Computed properties of Sc4Bi4Te3Se (I4mm)

This crystal was built from ScAsTe (P4/nmm) by replacing As by Bi, then replacing 25% of the Te by Se in an ordered pattern.

Method
Structure relaxed by r2SCAN in a DFT program. Relaxed separately: PBEsol and the machine-learned potential PET-MAD-S 1.6.

Computing times, on virtual CPUs of a shared AMD EPYC server
Method | k-points | One run
r2SCAN | 5×5×5 | 76 s on 1 CPU
PBEsol | 5×5×5 | 48 s on 1 CPU
r2SCAN+SOC | 5×5×5 | 81 s on 4 CPUs
HSE06 | 5×5×5 | 80 s on 8 CPUs
HSE12s | 5×5×5 | 71 s on 8 CPUs
PET-MAD-S 1.6 | n/a | under 1 s on 1 CPU
One run is the wall time to compute the 12-atom cell from scratch, at fixed geometry with those k-points, plus any analysis of its bands, orbitals and charges, which differs between methods.

A machine-learned potential finds that this structure, once disturbed, distorts and gains at least 12 meV per atom. The density of states is a broadened average over interpolated bands, and can be 20% or more from the value at the Fermi level itself.

Properties
Method | Formation energy (eV/atom) | Volume per atom (Å³) | Density of states within 0.4 eV of E_F (states/eV per atom)
r2SCAN | −0.872 | 26.96 | 0.31
PBEsol | −0.796 | 25.93 | 0.36
PET-MAD-S 1.6 | −0.896 | 26.84 | n/a

It has no band gap in r2SCAN, and the states at the Fermi level are mainly Bi p and Sc d.

Stability
At 0 K, PET-MAD-S 1.6 finds it unstable, with imaginary vibration at the zone centre (down to 106i cm⁻¹).

Structure
{"space_group": "I4mm (No. 107)", "abc_angstrom": [6.065, 6.065, 17.586], "angles": [90, 90, 90], "sites": [["Sc", "2a", 0, 0, 0.9041], ["Sc", "2a", 0, 0, 0.3905], ["Sc", "4b", 0, 0.5, 0.1053], ["Bi", "8c", 0.2498, 0.2498, 0.2488], ["Se", "2a", 0, 0, 0.0621], ["Te", "2a", 0, 0, 0.5604], ["Te", "4b", 0, 0.5, 0.4385]]}